Trigonal ScB2As3 from first principles

ScB2As3 was built from AlB2N3 (P-3m1; itself made from BN by substitution) by replacing N by As, then replacing Al by Sc.

Structure relaxed by PBE+D3(BJ) in the program VASP.

Computing times, on virtual CPUs of a shared server
Method | k-points | One run
PBE+D3(BJ) (VASP) | 11×11×2 | 2.9 min on 1 CPU
One run is the wall time to compute the 12-atom cell from scratch, at fixed geometry with those k-points, plus any analysis of its bands, orbitals and charges, which differs between methods.

A machine-learned potential finds that this structure, once disturbed, distorts and gains at least 292 meV per atom. The density of states is a broadened average over interpolated bands, and can be 20% or more from the value at the Fermi level itself.

data_ScB2As3
_symmetry_space_group_name_H-M 'P-3m1'
_symmetry_Int_Tables_number 164
_cell_length_a 3.357
_cell_length_b 3.357
_cell_length_c 19.279
_cell_angle_alpha 90
_cell_angle_beta 90
_cell_angle_gamma 120
loop_
_atom_site_label
_atom_site_fract_x
_atom_site_fract_y
_atom_site_fract_z
B1 0 0 0.2092
B2 0 0 0.0453
As1 0.6667 0.3333 0.0823
As2 0.3333 0.6667 0.2378
As3 0.6667 0.3333 0.4479
Sc1 0 0 0.3459

Formation energy (eV/atom): PBE+D3(BJ) gives 0.098
Volume per atom (Å³): PBE+D3(BJ) gives 15.68
Density of states within 0.4 eV of E_F (states/eV per atom): PBE+D3(BJ) gives 0.53

It has no band gap in PBE+D3(BJ), and the states at the Fermi level are mainly Sc d, As p and B p.

In PBE+D3(BJ) it is unstable against its elements.